Relaxed structures: ReMoW2S8

One point defect at a time was put into a sheet of ReMoW2S8: S vacancy (next to 1 Mo, 1 Re and 1 W); W vacancy; S-on-W antisite. The perfect cell has 36 atoms. Its lattice was held, and the atoms relaxed.

A neutral S vacancy (next to 1 Mo, 1 Re and 1 W) in a sheet of ReMoW2S8, 36-atom cell, relaxed in PBEsol:
35
Lattice="9.3653 5.4523 0 -9.3653 5.4523 0 0 0 16.1362" pbc="T T F"
S 0.036 1.784 6.463
S -4.695 4.549 6.507
S 1.536 4.536 6.512
S -1.546 4.56 6.52
S 4.681 4.562 6.548
S 7.799 4.553 6.509
S 3.125 7.244 6.546
S -6.206 7.288 6.457
S -3.093 7.271 6.544
S -0.008 7.265 6.55
S 6.225 7.262 6.505
S 1.561 9.963 6.472
Re -7.744 6.352 7.949
Mo -1.549 0.981 8.028
W -0.035 3.549 8.041
W -3.128 3.633 8.064
W 3.091 3.604 8.066
W 6.258 3.648 8.093
Re -1.551 6.344 8.095
Mo 1.547 6.332 8.099
Mo -4.702 6.373 8.073
Re 4.705 6.378 8.092
W 0.003 9.115 8.074
W 3.108 9.091 8.075
S -3.057 1.844 9.644
S 3.022 1.8 9.618
S -1.54 4.478 9.634
S 1.499 4.458 9.643
S -7.829 4.649 9.606
S -4.691 4.55 9.635
S 4.663 4.555 9.626
S 7.83 4.634 9.635
S -3.114 7.26 9.646
S -0.013 7.282 9.634
S 3.136 7.268 9.648

A neutral W vacancy in a sheet of ReMoW2S8, 36-atom cell, relaxed in PBEsol:
35
Lattice="9.3653 5.4523 0 -9.3653 5.4523 0 0 0 16.1362" pbc="T T F"
S 3.026 1.848 6.538
S -3.054 1.861 6.527
S -4.699 4.57 6.504
S -1.559 4.611 6.548
S 1.596 4.574 6.498
S 4.701 4.595 6.517
S -0.022 7.211 6.512
S -3.168 7.282 6.501
S 3.166 7.253 6.519
S -1.558 9.949 6.497
S 1.563 9.929 6.497
S 0.038 1.735 6.551
W -3.089 3.71 8.068
W 3.095 3.704 8.068
Re -7.85 6.261 8.068
Mo 1.567 6.35 8.068
Mo 7.863 6.316 8.068
Mo -4.735 6.385 8.068
Re -1.621 6.385 8.068
Re 4.742 6.394 8.068
W -0.005 9.026 8.068
W -3.13 9.08 8.068
W 3.134 9.062 8.068
S 0.038 1.735 9.585
S 3.026 1.848 9.598
S -3.054 1.861 9.609
S -4.699 4.57 9.632
S -1.559 4.611 9.589
S 1.596 4.574 9.638
S 4.701 4.595 9.619
S -0.022 7.211 9.624
S -3.168 7.282 9.635
S 3.166 7.253 9.617
S -1.558 9.949 9.639
S 1.563 9.929 9.64

A neutral S-on-W antisite in a sheet of ReMoW2S8, 36-atom cell, relaxed in PBEsol:
36
Lattice="9.3653 5.4523 0 -9.3653 5.4523 0 0 0 16.1362" pbc="T T F"
S -3.075 1.836 6.511
S 0.019 1.78 6.53
S 3.087 1.84 6.527
S -4.679 4.561 6.498
S 1.631 4.593 6.491
S 4.711 4.585 6.522
S -1.572 4.663 6.473
S 0.014 7.24 6.524
S -3.141 7.288 6.488
S 3.181 7.275 6.512
S -1.534 9.94 6.453
S 1.57 9.982 6.486
S -0.568 3.361 8.068
W -6.229 3.64 8.068
W -3.109 3.686 8.068
W 3.128 3.662 8.068
Mo 7.807 6.215 8.068
Re -7.787 6.288 8.068
Mo -4.694 6.374 8.068
Re -1.606 6.441 8.068
Mo 1.607 6.366 8.068
Re 4.734 6.392 8.068
W -3.083 9.085 8.068
W 0.01 9.068 8.068
S -3.075 1.836 9.626
S 0.019 1.78 9.606
S 3.087 1.84 9.61
S -4.679 4.561 9.639
S 1.631 4.593 9.646
S 4.711 4.585 9.615
S 0.014 7.24 9.612
S -3.141 7.288 9.649
S 3.181 7.275 9.624
S -1.572 4.663 9.663
S -1.534 9.94 9.683
S 1.57 9.982 9.65
